Crystal record: Y6WSe12 (R-3)

This crystal was derived from Y6WO12 (R-3) by replacing O by Se.

How was it computed?
r2SCAN: meta-GGA DFT (VASP), gave the structure
HSE06: hybrid DFT (VASP), at the r2SCAN geometry
PBEsol: plane-wave DFT (VASP), relaxed for itself
PET-OMAD-S: machine-learned potential, relaxed for itself

Computing times, on virtual CPUs of a shared AMD EPYC server
Method | k-points | One run
r2SCAN (VASP) | 3×3×3 | not given
r2SCAN (GPAW) | 3×3×3 | 26 min on 8 CPUs
PBEsol (VASP) | 3×3×3 | not given
r2SCAN+rVV10 (VASP) | 3×3×3 | not given
MGGAC (VASP) | 3×3×3 | not given
B3PW91 (VASP) | 2×2×2 | not given
HSE06 (VASP) | 2×2×2 | not given
PET-OMAD-S | n/a | under 1 s on 1 CPU
One run is the wall time to compute the 19-atom cell from scratch, at fixed geometry with those k-points, plus any analysis of its bands, orbitals and charges, which differs between methods.

A machine-learned potential finds that this structure, once disturbed, distorts and gains at least 8 meV per atom. Spin-orbit coupling is left out of the properties listed below, though the crystal holds W.

Where are the atoms?
Trigonal, R-3 (No. 148, hexagonal axes), with a = 12.250 Å, c = 11.684 Å
Se 18f (0.1857, 0.2158, 0.3929), 18f (0.1909, 0.0515, 0.1208)
Y 18f (0.1087, 0.3944, 0.0308)
W 3a (0, 0, 0)

Y has 7 Se at 2.77 to 3.23 Å; W has 6 Se at 2.53 Å.

What does the calculation predict?
Property | Method and value
Band gap (eV) | r2SCAN gives 0.46, HSE06 gives 0.75, PBEsol gives 0.20
Formation energy (eV/atom) | r2SCAN gives −1.681, PBEsol gives −1.435
Volume per atom (Å³) | r2SCAN gives 26.64, PBEsol gives 25.52, PET-OMAD-S gives 25.43
Bulk modulus (GPa) | PET-OMAD-S gives 54
Harmonic-mean electron mass (m_e) | r2SCAN gives 0.678
Harmonic-mean hole mass (m_e) | r2SCAN gives 0.46

In r2SCAN the gap is indirect; the valence edge is mainly Se p; the conduction edge is mainly W d. The hybrid B3PW91 in the program VASP disagrees on the band gap, giving 1.12 eV.

What is known of its stability?
At 0 K, PET-OMAD-S finds it unstable, with imaginary vibration at the zone centre (down to 58i cm⁻¹).